Relaxed structures: PtPd9Ag2

In PtPd9Ag2, one Ag atom in 4 was replaced by Mg, Zn or Cd. All runs used one cell of 24 atoms, in which the atoms and the lattice relaxed.

PtPd9Ag2 (P4/mmm), relaxed in HSE06:
{"group": "P4/mmm", "cell": {"a": 3.892, "c": 12.139}, "sites": [["Ag", "2h", 0.5, 0.5, 0.3324], ["Pd", "1a", 0, 0, 0], ["Pd", "2e", 0, 0.5, 0.5], ["Pd", "2g", 0, 0, 0.3329], ["Pd", "4i", 0, 0.5, 0.1643], ["Pt", "1c", 0.5, 0.5, 0]]}

PtPd9Ag2 (P4/mmm), relaxed in HSE12:
{"group": "P4/mmm", "cell": {"a": 3.864, "c": 12.323}, "sites": [["Ag", "2h", 0.5, 0.5, 0.3326], ["Pd", "1a", 0, 0, 0], ["Pd", "2e", 0, 0.5, 0.5], ["Pd", "2g", 0, 0, 0.3326], ["Pd", "4i", 0, 0.5, 0.1646], ["Pt", "1c", 0.5, 0.5, 0]]}

Mg substituting for Ag in PtPd9Ag2 (P4/mmm), 1 in 4, relaxed in r2SCAN:
{"group": "I4mm", "cell": {"a": 5.534, "c": 23.879}, "sites": [["Ag", "2a", 0, 0, 0.1663], ["Ag", "2a", 0, 0, 0.3336], ["Ag", "2a", 0, 0, 0.8334], ["Mg", "2a", 0, 0, 0.6665], ["Pd", "4b", 0, 0.5, 0.0005], ["Pd", "4b", 0, 0.5, 0.1662], ["Pd", "4b", 0, 0.5, 0.3333], ["Pd", "8c", 0.2487, 0.2487, 0.5829], ["Pd", "8c", 0.2488, 0.2488, 0.7493], ["Pd", "8c", 0.2499, 0.2499, 0.4179], ["Pt", "2a", 0, 0, 0.5004], ["Pt", "2a", 0, 0, 0.9998]]}

Mg substituting for Ag in PtPd9Ag2 (P4/mmm), 1 in 4, relaxed in PBEsol:
{"group": "I4mm", "cell": {"a": 5.496, "c": 23.623}, "sites": [["Ag", "2a", 0, 0, 0.1663], ["Ag", "2a", 0, 0, 0.3337], ["Ag", "2a", 0, 0, 0.8334], ["Mg", "2a", 0, 0, 0.6667], ["Pd", "4b", 0, 0.5, 0.0003], ["Pd", "4b", 0, 0.5, 0.1663], ["Pd", "4b", 0, 0.5, 0.3333], ["Pd", "8c", 0.2491, 0.2491, 0.5827], ["Pd", "8c", 0.2493, 0.2493, 0.7495], ["Pd", "8c", 0.2499, 0.2499, 0.4178], ["Pt", "2a", 0, 0, 0.5004], ["Pt", "2a", 0, 0, 0.9996]]}

Mg substituting for Ag in PtPd9Ag2 (P4/mmm), 1 in 4, relaxed in HSE06:
{"group": "I4mm", "cell": {"a": 5.496, "c": 24.254}, "sites": [["Ag", "2a", 0, 0, 0.1664], ["Ag", "2a", 0, 0, 0.3334], ["Ag", "2a", 0, 0, 0.8334], ["Mg", "2a", 0, 0, 0.6662], ["Pd", "4b", 0, 0.5, 0.0006], ["Pd", "4b", 0, 0.5, 0.1662], ["Pd", "4b", 0, 0.5, 0.3331], ["Pd", "8c", 0.2486, 0.2486, 0.5832], ["Pd", "8c", 0.2487, 0.2487, 0.7492], ["Pd", "8c", 0.2498, 0.2498, 0.4177], ["Pt", "2a", 0, 0, 0.0001], ["Pt", "2a", 0, 0, 0.5006]]}

Zn substituting for Ag in PtPd9Ag2 (P4/mmm), 1 in 4, relaxed in r2SCAN:
{"group": "I4mm", "cell": {"a": 5.529, "c": 23.759}, "sites": [["Ag", "2a", 0, 0, 0.1663], ["Ag", "2a", 0, 0, 0.3323], ["Ag", "2a", 0, 0, 0.8334], ["Pd", "4b", 0, 0.5, 0.001], ["Pd", "4b", 0, 0.5, 0.1662], ["Pd", "4b", 0, 0.5, 0.3328], ["Pd", "8c", 0.2468, 0.2468, 0.5839], ["Pd", "8c", 0.2468, 0.2468, 0.7482], ["Pd", "8c", 0.25, 0.25, 0.9179], ["Pt", "2a", 0, 0, 0.0013], ["Pt", "2a", 0, 0, 0.5003], ["Zn", "2a", 0, 0, 0.6664]]}

Zn substituting for Ag in PtPd9Ag2 (P4/mmm), 1 in 4, relaxed in PBEsol:
{"group": "I4mm", "cell": {"a": 5.488, "c": 23.519}, "sites": [["Ag", "2a", 0, 0, 0.1663], ["Ag", "2a", 0, 0, 0.3325], ["Ag", "2a", 0, 0, 0.8334], ["Pd", "4b", 0, 0.5, 0.0008], ["Pd", "4b", 0, 0.5, 0.1663], ["Pd", "4b", 0, 0.5, 0.3328], ["Pd", "8c", 0.2471, 0.2471, 0.5838], ["Pd", "8c", 0.2472, 0.2472, 0.7485], ["Pd", "8c", 0.25, 0.25, 0.9178], ["Pt", "2a", 0, 0, 0.001], ["Pt", "2a", 0, 0, 0.5002], ["Zn", "2a", 0, 0, 0.6666]]}

Zn substituting for Ag in PtPd9Ag2 (P4/mmm), 1 in 4, relaxed in HSE06:
{"group": "I4mm", "cell": {"a": 5.498, "c": 24.089}, "sites": [["Ag", "2a", 0, 0, 0.1664], ["Ag", "2a", 0, 0, 0.3323], ["Ag", "2a", 0, 0, 0.8333], ["Pd", "4b", 0, 0.5, 0.0011], ["Pd", "4b", 0, 0.5, 0.1663], ["Pd", "4b", 0, 0.5, 0.3325], ["Pd", "8c", 0.247, 0.247, 0.7482], ["Pd", "8c", 0.2471, 0.2471, 0.5842], ["Pd", "8c", 0.25, 0.25, 0.4176], ["Pt", "2a", 0, 0, 0.0014], ["Pt", "2a", 0, 0, 0.5006], ["Zn", "2a", 0, 0, 0.666]]}

Cd substituting for Ag in PtPd9Ag2 (P4/mmm), 1 in 4, relaxed in r2SCAN:
{"group": "I4mm", "cell": {"a": 5.549, "c": 23.933}, "sites": [["Ag", "2a", 0, 0, 0.1662], ["Ag", "2a", 0, 0, 0.3341], ["Ag", "2a", 0, 0, 0.8338], ["Cd", "2a", 0, 0, 0.6664], ["Pd", "4b", 0, 0.5, 0.1662], ["Pd", "4b", 0, 0.5, 0.334], ["Pd", "4b", 0, 0.5, 0.4997], ["Pd", "8c", 0.2496, 0.2496, 0.2504], ["Pd", "8c", 0.2498, 0.2498, 0.0817], ["Pd", "8c", 0.25, 0.25, 0.4179], ["Pt", "2a", 0, 0, 0.4999], ["Pt", "2a", 0, 0, 0.9996]]}

Cd substituting for Ag in PtPd9Ag2 (P4/mmm), 1 in 4, relaxed in PBEsol:
{"group": "I4mm", "cell": {"a": 5.507, "c": 23.681}, "sites": [["Ag", "2a", 0, 0, 0.1662], ["Ag", "2a", 0, 0, 0.3342], ["Ag", "2a", 0, 0, 0.8338], ["Cd", "2a", 0, 0, 0.6665], ["Pd", "4b", 0, 0.5, 0.1664], ["Pd", "4b", 0, 0.5, 0.3339], ["Pd", "4b", 0, 0.5, 0.4997], ["Pd", "8c", 0.2494, 0.2494, 0.2505], ["Pd", "8c", 0.2496, 0.2496, 0.0817], ["Pd", "8c", 0.25, 0.25, 0.4178], ["Pt", "2a", 0, 0, 0.4999], ["Pt", "2a", 0, 0, 0.9995]]}

Cd substituting for Ag in PtPd9Ag2 (P4/mmm), 1 in 4, relaxed in HSE06:
{"group": "I4mm", "cell": {"a": 5.503, "c": 24.393}, "sites": [["Ag", "2a", 0, 0, 0.1663], ["Ag", "2a", 0, 0, 0.334], ["Ag", "2a", 0, 0, 0.8338], ["Cd", "2a", 0, 0, 0.6662], ["Pd", "4b", 0, 0.5, 0.1662], ["Pd", "4b", 0, 0.5, 0.334], ["Pd", "4b", 0, 0.5, 0.4997], ["Pd", "8c", 0.2498, 0.2498, 0.2504], ["Pd", "8c", 0.2499, 0.2499, 0.0818], ["Pd", "8c", 0.25, 0.25, 0.4178], ["Pt", "2a", 0, 0, 0.5], ["Pt", "2a", 0, 0, 0.9998]]}

Cd substituting for Ag in PtPd9Ag2 (P4/mmm), 1 in 4, relaxed in HSE12:
{"group": "I4mm", "cell": {"a": 5.461, "c": 24.776}, "sites": [["Ag", "2a", 0, 0, 0.1662], ["Ag", "2a", 0, 0, 0.3341], ["Ag", "2a", 0, 0, 0.8339], ["Cd", "2a", 0, 0, 0.666], ["Pd", "4b", 0, 0.5, 0.1659], ["Pd", "4b", 0, 0.5, 0.3341], ["Pd", "4b", 0, 0.5, 0.4999], ["Pd", "8c", 0.2499, 0.2499, 0.2503], ["Pd", "8c", 0.25, 0.25, 0.4179], ["Pd", "8c", 0.25, 0.25, 0.0818], ["Pt", "2a", 0, 0, 0.5], ["Pt", "2a", 0, 0, 0.9998]]}
